Relaxed structures: CaSn2

Films of CaSn2 with (11-20) faces were cut to different thicknesses. Each has the bulk's composition, and bare surfaces. The in-plane lattice was held at the bulk's, and all atoms relaxed.

The (11-20) surface of CaSn2 (R-3m), 4.4 Å film, relaxed in r2SCAN (VASP):
6
Lattice="7.5296 -0.0235 0 -2.2212 5.6429 0 0 0 15.2114" pbc="T T F"
Sn 5.138 0.442 6.59
Ca 2.654 2.81 6.601
Sn 0.17 5.178 6.59
Ca 0 0 8.61
Sn 5.045 2.344 8.622
Sn 0.263 3.275 8.622

The (11-20) surface of CaSn2 (R-3m), 4.4 Å film, relaxed in PBEsol (GPAW):
6
Lattice="7.4376 -0.0158 0 -2.1885 5.5725 0 0 0 15.2114" pbc="T T F"
Sn 5.094 0.436 6.593
Ca 2.625 2.778 6.576
Sn 0.155 5.121 6.593
Ca 0 0 8.635
Sn 4.968 2.327 8.619
Sn 0.281 3.23 8.619

The (11-20) surface of CaSn2 (R-3m), 6.6 Å film, relaxed in r2SCAN (VASP):
9
Lattice="7.5296 -0.0235 0 -2.2212 5.6429 0 0 0 17.4227" pbc="T T F"
Sn 5.123 0.399 6.55
Ca 2.654 2.81 6.607
Sn 0.185 5.22 6.55
Ca 0 0 8.711
Sn 5.053 2.285 8.711
Sn 0.255 3.334 8.711
Ca 2.654 2.81 10.816
Sn 5.123 0.399 10.873
Sn 0.185 5.22 10.873

The (11-20) surface of CaSn2 (R-3m), 6.6 Å film, relaxed in PBEsol (GPAW):
9
Lattice="7.4376 -0.0158 0 -2.1885 5.5725 0 0 0 17.4227" pbc="T T F"
Sn 5.078 0.387 6.572
Ca 2.625 2.778 6.611
Sn 0.171 5.17 6.572
Ca 0 0 8.711
Sn 4.975 2.268 8.711
Sn 0.274 3.289 8.711
Ca 2.625 2.778 10.812
Sn 5.078 0.387 10.851
Sn 0.171 5.17 10.851

The (11-20) surface of CaSn2 (R-3m), 8.8 Å film, relaxed in r2SCAN (VASP):
12
Lattice="7.5296 -0.0235 0 -2.2212 5.6429 0 0 0 19.6341" pbc="T T F"
Sn 5.125 0.414 6.521
Sn 0.184 5.206 6.521
Ca 2.654 2.81 6.581
Ca 0 0 8.643
Sn 5.043 2.309 8.682
Sn 0.265 3.311 8.682
Sn 5.14 0.478 10.952
Ca 2.654 2.81 10.991
Sn 0.168 5.142 10.952
Ca 0 0 13.053
Sn 5.059 2.372 13.113
Sn 0.249 3.247 13.113

The (11-20) surface of CaSn2 (R-3m), 8.8 Å film, relaxed in PBEsol (GPAW):
12
Lattice="7.4376 -0.0158 0 -2.1885 5.5725 0 0 0 19.6341" pbc="T T F"
Sn 5.08 0.409 6.546
Sn 0.17 5.148 6.546
Ca 2.625 2.778 6.592
Ca 0 0 8.667
Sn 4.97 2.293 8.693
Sn 0.279 3.264 8.693
Sn 5.092 0.469 10.941
Sn 0.157 5.087 10.941
Ca 2.625 2.778 10.967
Ca 0 0 13.042
Sn 4.983 2.353 13.088
Sn 0.267 3.203 13.088

The (11-20) surface of CaSn2 (R-3m), 11.1 Å film, relaxed in r2SCAN (VASP):
15
Lattice="7.5296 -0.0235 0 -2.2212 5.6429 0 0 0 21.8454" pbc="T T F"
Sn 5.116 0.418 6.484
Sn 0.193 5.201 6.484
Ca 2.654 2.81 6.564
Ca 0 0 8.619
Sn 5.049 2.291 8.676
Sn 0.259 3.329 8.676
Sn 5.134 0.453 10.923
Ca 2.654 2.81 10.923
Sn 0.174 5.166 10.923
Ca 0 0 13.226
Sn 5.049 2.291 13.169
Sn 0.259 3.329 13.169
Ca 2.654 2.81 15.281
Sn 5.116 0.418 15.361
Sn 0.193 5.201 15.361

The (11-20) surface of CaSn2 (R-3m), 11.1 Å film, relaxed in PBEsol (GPAW):
15
Lattice="7.4376 -0.0158 0 -2.1885 5.5725 0 0 0 21.8454" pbc="T T F"
Sn 5.073 0.407 6.534
Sn 0.177 5.15 6.534
Ca 2.625 2.778 6.597
Ca 0 0 8.66
Sn 4.975 2.275 8.703
Sn 0.274 3.282 8.703
Sn 5.085 0.438 10.923
Ca 2.625 2.778 10.923
Sn 0.164 5.119 10.923
Sn 4.975 2.275 13.142
Sn 0.274 3.282 13.142
Ca 0 0 13.185
Ca 2.625 2.778 15.248
Sn 5.073 0.407 15.312
Sn 0.177 5.15 15.312
